Crystal record: Ru4Co (P-3m1)

Ru4Co was modelled from Ru4Ir (P-3m1; itself made from Ru by substitution) by replacing Ir by Co.

We optimised the atoms and lattice with plane-wave PBE in VASP, keeping the symmetry. For comparison we relaxed it with the machine-learned potential PET-OMat-S.

Computing times, on virtual CPUs of a shared server
Method | k-points | One run
PBE (VASP) | 14×14×2 | 2.5 min on 8 CPUs
PET-OMat-S | n/a | under 1 s on 1 CPU
One run is the wall time to compute the 10-atom cell from scratch, at fixed geometry with those k-points, plus any analysis of its bands, orbitals and charges, which differs between methods.

The density of states is a broadened average over interpolated bands, and can be 20% or more from the value at the Fermi level itself. Bulk Ru4Co was computed with parallel spins. At its relaxed geometry under PBE, one antiparallel start ends about 155 meV per magnetic atom higher, and no other order was tried.

The crystal is trigonal (P-3m1). Its primitive cell in fractional coordinates:
a, b, c = 2.7, 2.7, 21.031 Å; α, β, γ = 90°, 90°, 120°
Ru 0.3333 0.6667 0.0511
Ru 0.6667 0.3333 0.1538
Ru 0.3333 0.6667 0.2566
Ru 0.6667 0.3333 0.3576
Ru 0.3333 0.6667 0.6424
Ru 0.6667 0.3333 0.7434
Ru 0.3333 0.6667 0.8462
Ru 0.6667 0.3333 0.9489
Co 0.3333 0.6667 0.4549
Co 0.6667 0.3333 0.5451

Formation energy (eV/atom): PBE gives 0.050, PET-OMat-S gives 0.052
Spin moment per atom (μB): PBE gives 0.29
Volume per atom (Å³): PBE gives 13.28, PET-OMat-S gives 13.30
Bulk modulus (GPa): PET-OMat-S gives 266
Density of states at E_F (states/eV per atom): PBE gives 0.93

It has no band gap in PBE, and the states at the Fermi level are mainly Ru d and Co d.

At 0 K, PET-OMat-S finds no imaginary vibration at the zone centre. In PBE it is unstable against its elements.